Relaxed structures: TiRh2Ni

In TiRh2Ni, one Ni atom in 8 was replaced by Al or Fe. All runs used one cell of 32 atoms, in which the atoms and the lattice relaxed.

TiRh2Ni (P4/mmm), relaxed in HISS:
{"group": "P4/mmm", "cell": {"a": 3.806, "c": 3.55}, "sites": [["Ni", "1c", 0.5, 0.5, 0], ["Rh", "2e", 0, 0.5, 0.5], ["Ti", "1a", 0, 0, 0]]}

Al substituting for Ni in TiRh2Ni (P4/mmm), 1 in 8, relaxed in r2SCAN:
{"group": "I4/mmm", "cell": {"a": 7.727, "c": 14.203}, "sites": [["Al", "2a", 0, 0, 0], ["Ni", "2b", 0, 0, 0.5], ["Ni", "4c", 0, 0.5, 0], ["Ni", "4d", 0, 0.5, 0.25], ["Ni", "4e", 0, 0, 0.247], ["Rh", "16n", 0, 0.2494, 0.3734], ["Rh", "16n", 0, 0.2519, 0.1231], ["Ti", "8f", 0.25, 0.25, 0.25], ["Ti", "8h", 0.2398, 0.2398, 0.5]]}

Al substituting for Ni in TiRh2Ni (P4/mmm), 1 in 8, relaxed in PBEsol:
{"group": "I4/mmm", "cell": {"a": 7.665, "c": 14.224}, "sites": [["Al", "2b", 0, 0, 0.5], ["Ni", "2a", 0, 0, 0], ["Ni", "4c", 0, 0.5, 0], ["Ni", "4d", 0, 0.5, 0.25], ["Ni", "4e", 0, 0, 0.2528], ["Rh", "16n", 0, 0.2493, 0.1265], ["Rh", "16n", 0, 0.2521, 0.3765], ["Ti", "8f", 0.25, 0.25, 0.25], ["Ti", "8h", 0.2401, 0.2401, 0]]}

Al substituting for Ni in TiRh2Ni (P4/mmm), 1 in 8, relaxed in HSE06:
{"group": "I4/mmm", "cell": {"a": 7.706, "c": 14.127}, "sites": [["Al", "2b", 0, 0, 0.5], ["Ni", "2a", 0, 0, 0], ["Ni", "4c", 0, 0.5, 0], ["Ni", "4d", 0, 0.5, 0.25], ["Ni", "4e", 0, 0, 0.2525], ["Rh", "16n", 0, 0.2497, 0.1264], ["Rh", "16n", 0, 0.2514, 0.3769], ["Ti", "8f", 0.25, 0.25, 0.25], ["Ti", "8h", 0.2395, 0.2395, 0]]}

Al substituting for Ni in TiRh2Ni (P4/mmm), 1 in 8, relaxed in HISS:
{"group": "I4/mmm", "cell": {"a": 7.687, "c": 14.05}, "sites": [["Al", "2b", 0, 0, 0.5], ["Ni", "2a", 0, 0, 0], ["Ni", "4c", 0, 0.5, 0], ["Ni", "4d", 0, 0.5, 0.25], ["Ni", "4e", 0, 0, 0.2525], ["Rh", "16n", 0, 0.2498, 0.1264], ["Rh", "16n", 0, 0.2513, 0.377], ["Ti", "8f", 0.25, 0.25, 0.25], ["Ti", "8h", 0.2393, 0.2393, 0]]}

Fe substituting for Ni in TiRh2Ni (P4/mmm), 1 in 8, spin-polarized, relaxed in r2SCAN (doubtful):
{"group": "I4/mmm", "cell": {"a": 7.713, "c": 14.245}, "sites": [["Fe", "2a", 0, 0, 0], ["Ni", "2b", 0, 0, 0.5], ["Ni", "4c", 0, 0.5, 0], ["Ni", "4d", 0, 0.5, 0.25], ["Ni", "4e", 0, 0, 0.2477], ["Rh", "16n", 0, 0.2494, 0.3734], ["Rh", "16n", 0, 0.2513, 0.1227], ["Ti", "8f", 0.25, 0.25, 0.25], ["Ti", "8h", 0.241, 0.241, 0.5]]}

Fe substituting for Ni in TiRh2Ni (P4/mmm), 1 in 8, spin-polarized, relaxed in PBEsol:
{"group": "I4/mmm", "cell": {"a": 7.608, "c": 14.34}, "sites": [["Fe", "2b", 0, 0, 0.5], ["Ni", "2a", 0, 0, 0], ["Ni", "4c", 0, 0.5, 0], ["Ni", "4d", 0, 0.5, 0.25], ["Ni", "4e", 0, 0, 0.2507], ["Rh", "16n", 0, 0.2499, 0.1255], ["Rh", "16n", 0, 0.2505, 0.3759], ["Ti", "8f", 0.25, 0.25, 0.25], ["Ti", "8h", 0.2478, 0.2478, 0]]}

Fe substituting for Ni in TiRh2Ni (P4/mmm), 1 in 8, spin-polarized, relaxed in HSE06 (doubtful):
{"group": "I4/mmm", "cell": {"a": 7.859, "c": 13.867}, "sites": [["Fe", "2a", 0, 0, 0], ["Ni", "2b", 0, 0, 0.5], ["Ni", "4c", 0, 0.5, 0], ["Ni", "4d", 0, 0.5, 0.25], ["Ni", "4e", 0, 0, 0.2463], ["Rh", "16n", 0, 0.2483, 0.3727], ["Rh", "16n", 0, 0.2512, 0.1225], ["Ti", "8f", 0.25, 0.25, 0.25], ["Ti", "8h", 0.2406, 0.2406, 0.5]]}

Fe substituting for Ni in TiRh2Ni (P4/mmm), 1 in 8, spin-polarized, relaxed in HISS (doubtful):
{"group": "I4/mmm", "cell": {"a": 8.071, "c": 13.205}, "sites": [["Fe", "2b", 0, 0, 0.5], ["Ni", "2a", 0, 0, 0], ["Ni", "4c", 0, 0.5, 0], ["Ni", "4d", 0, 0.5, 0.25], ["Ni", "4e", 0, 0, 0.2531], ["Rh", "16n", 0, 0.2484, 0.128], ["Rh", "16n", 0, 0.2508, 0.3758], ["Ti", "8f", 0.25, 0.25, 0.25], ["Ti", "8h", 0.2434, 0.2434, 0]]}
